Relaxed structures: HfNiBi

In HfNiBi, a fraction x of the Bi atoms was replaced by Sb. Every composition used one cell of 12 atoms with 4 of these sites, and the atoms and the lattice relaxed.

HfNiBi (Pmma), relaxed in r2SCAN+D3(BJ):
{"group": "Pmma", "cell": {"a": 3.987, "b": 3.246, "c": 10.038}, "sites": [["Bi", "2f", 0.25, 0.5, 0.6605], ["Hf", "2e", 0.25, 0, 0.1382], ["Ni", "2f", 0.25, 0.5, 0.9298]]}

HfNiBi (Pmma), relaxed in rVV10:
{"group": "Pmma", "cell": {"a": 4.038, "b": 3.307, "c": 10.199}, "sites": [["Bi", "2e", 0.25, 0, 0.6578], ["Hf", "2f", 0.25, 0.5, 0.1375], ["Ni", "2e", 0.25, 0, 0.929]]}

Hf4Ni4Bi3Sb (Fmm2), unstable to distortion according to a learned potential, relaxed in rVV10:
{"group": "Fmm2", "cell": {"a": 6.575, "b": 8.083, "c": 20.259}, "sites": [["Bi", "4a", 0, 0, 0.9521], ["Bi", "8c", 0, 0.2478, 0.2972], ["Hf", "8b", 0.25, 0.25, 0.0539], ["Hf", "8d", 0.2498, 0, 0.6938], ["Ni", "4a", 0, 0, 0.0887], ["Ni", "4a", 0, 0, 0.5895], ["Ni", "8c", 0, 0.2499, 0.1602], ["Sb", "4a", 0, 0, 0.4596]]}

Hf2Ni2BiSb (C2/m), unstable to distortion according to a learned potential, relaxed in rVV10:
{"group": "C2/m", "cell": {"a": 8.118, "b": 6.515, "c": 10.827, "beta": 111.68}, "sites": [["Bi", "4i", 0.2052, 0, 0.6517], ["Hf", "8j", 0.0547, 0.2499, 0.8574], ["Ni", "4i", 0.1596, 0, 0.0697], ["Ni", "4i", 0.1601, 0.5, 0.0718], ["Sb", "4i", 0.2104, 0.5, 0.6681]]}

Hf4Ni4BiSb3 (Fmm2), unstable to distortion according to a learned potential, relaxed in rVV10:
{"group": "Fmm2", "cell": {"a": 6.49, "b": 8.113, "c": 19.943}, "sites": [["Bi", "4a", 0, 0, 0.0508], ["Hf", "8b", 0.25, 0.25, 0.4466], ["Hf", "8d", 0.2499, 0, 0.3011], ["Ni", "4a", 0, 0, 0.4095], ["Ni", "4a", 0, 0, 0.9107], ["Ni", "8c", 0, 0.2496, 0.8391], ["Sb", "4a", 0, 0, 0.5421], ["Sb", "8c", 0, 0.2488, 0.7065]]}

HfNiSb (Pmma), relaxed in r2SCAN+D3(BJ):
{"group": "Pmma", "cell": {"a": 4.011, "b": 3.168, "c": 9.633}, "sites": [["Hf", "2e", 0.25, 0, 0.1498], ["Ni", "2f", 0.25, 0.5, 0.9291], ["Sb", "2f", 0.25, 0.5, 0.6598]]}

HfNiSb (Pmma), relaxed in rVV10:
{"group": "Pmma", "cell": {"a": 4.054, "b": 3.232, "c": 9.876}, "sites": [["Hf", "2e", 0.25, 0, 0.1483], ["Ni", "2f", 0.25, 0.5, 0.9288], ["Sb", "2f", 0.25, 0.5, 0.6601]]}
